Relaxed structures: Na2TaNbO6

One point defect at a time was put into Na2TaNbO6: Na vacancy (site 2 of 2); O vacancy (site 2 of 2); Na-on-Ta antisite. The perfect cell has 40 atoms. Its lattice was held, and the atoms relaxed.

A neutral Na vacancy (site 2 of 2) in Na2TaNbO6 (R3), 40-atom cell, spin-polarized, relaxed in PBE:
{"group": "R3", "cell": {"a": 11.087, "c": 13.835}, "sites": [["Na", "3a", 0, 0, 0.2582], ["Na", "9b", 0.0006, 0.5006, 0.2612], ["Na", "9b", 0.001, 0.5019, 0.759], ["Nb", "3a", 0, 0, 0.5032], ["Nb", "9b", 0.0032, 0.501, 0.503], ["O", "9b", 0.0008, 0.7231, 0.2418], ["O", "9b", 0.0017, 0.2794, 0.7413], ["O", "9b", 0.0018, 0.223, 0.241], ["O", "9b", 0.0023, 0.7718, 0.7416], ["O", "9b", 0.0556, 0.1683, 0.9123], ["O", "9b", 0.0562, 0.8913, 0.4075], ["O", "9b", 0.1671, 0.1106, 0.0763], ["O", "9b", 0.1701, 0.0581, 0.5726], ["Ta", "3a", 0, 0, 0.0025], ["Ta", "9b", 0.1674, 0.8324, 0.3358]]}

A neutral O vacancy (site 2 of 2) in Na2TaNbO6 (R3), 40-atom cell, spin-polarized, relaxed in PBE:
39
Lattice="-5.5434 -3.2005 4.6118 -5.5434 3.2005 -4.6118 0 -6.401 -4.6118" pbc="T T T"
Nb -8.287 -4.793 -6.916
Na -5.505 -3.21 -5.884
O -4.311 -5.357 -5.816
O -4.324 -1.08 -5.791
O -7.965 -3.256 -5.69
Ta -5.551 -6.353 -4.617
Na -2.727 -4.797 -3.687
O -5.883 -4.741 -3.568
O -3.995 -6.961 -3.521
O -9.54 -6.915 -3.491
Na -8.319 -4.795 -3.468
O -0.287 -4.765 -3.521
O -4.087 -2.629 -3.501
O -3.061 0.024 -3.523
Na -5.497 0.097 -3.485
O -6.768 2.176 -3.453
O -9.486 -2.653 -3.419
Nb -11.064 -3.202 -2.325
Nb -5.472 -3.211 -2.291
O -7.119 -3.719 -1.254
O -5.304 -1.609 -1.261
O -4.313 -8.562 -1.222
Na -5.622 -6.527 -1.181
O -8.023 -6.407 -1.152
O -4.392 -4.433 -1.202
Na -2.718 -1.528 -1.166
O -7.084 0.492 -1.209
O -1.532 0.545 -1.183
O -1.53 -3.82 -1.129
O -10.812 -1.616 -1.15
Na -8.352 -1.579 -1.092
Ta -8.292 -4.769 -0.061
Ta -2.869 -4.782 -0.09
O -6.803 -5.334 1.149
O -3.007 -3.259 1.112
O -6.754 -1.035 1.142
Na -5.567 -3.166 1.329
Nb -8.317 -1.593 2.265
Ta -5.539 -3.189 4.59
